Tetragonal As2S2Te from first principles

As2S2Te was built from Ga2S2Te (I41md) by replacing Ga by As.

How was it computed?
VASP relaxed the cell in PBE, with PBE PAW potentials (S, As, Te), a 520 eV cutoff, Gaussian smearing of 0.1 eV. That geometry also served for the hybrid HSE06@PBE (GPAW). A copy was also relaxed with the machine-learned potential PET-OMat-S.

Computing times, on virtual CPUs of a shared server
Method | k-points | One run
PBE (VASP) | 6×6×6 | not given
r2SCAN+D3(BJ) (GPAW) | 6×6×6 | 3.6 min on 4 CPUs
HSE06@PBE (GPAW) | 3×3×3 | 2.3 min on 2 CPUs
PET-OMat-S | n/a | under 1 s on 1 CPU
One run is the wall time to compute the 10-atom cell from scratch, at fixed geometry with those k-points, plus any analysis of its bands, orbitals and charges, which differs between methods.

The cell's proportions changed by 29% as it relaxed. A machine-learned potential finds that this structure, once disturbed, distorts and gains at least 184 meV per atom. The HSE06@PBE k-mesh misses a band edge, which was reached by a step of 0.09 eV along the PBE bands. Spin-orbit coupling is left out of the properties listed below, though the crystal holds Te. The formation energy's elemental references include the S8 molecule.

Where are the atoms?
The crystal is tetragonal (I41md). Its primitive cell in POSCAR format:
As2S2Te
1.0
-4.0854 4.0854 4.543
4.0854 -4.0854 4.543
4.0854 4.0854 -4.543
S As Te
4 4 2
Direct
0.162 0.384 0.778
0.134 0.856 0.722
0.134 0.412 0.278
0.606 0.384 0.222
0.8924 0.5786 0.6862
0.9561 0.1424 0.8138
0.8924 0.2061 0.3138
0.3286 0.1424 0.1862
0.5388 0.0388 0.5
0.7888 0.7888 0

What does the calculation predict?
Property | PBE | HSE06@PBE | PET-OMat-S
Band gap (eV) | 0.14 | 0.33 | n/a
Formation energy (eV/atom) | 0.148 | n/a | 0.160
Volume per atom (Å³) | 30.33 | n/a | 32.71

What is known of its stability?
At 0 K, PET-OMat-S finds it unstable, with imaginary vibration at the zone centre (down to 127i cm⁻¹). In PBE it is unstable against its elements.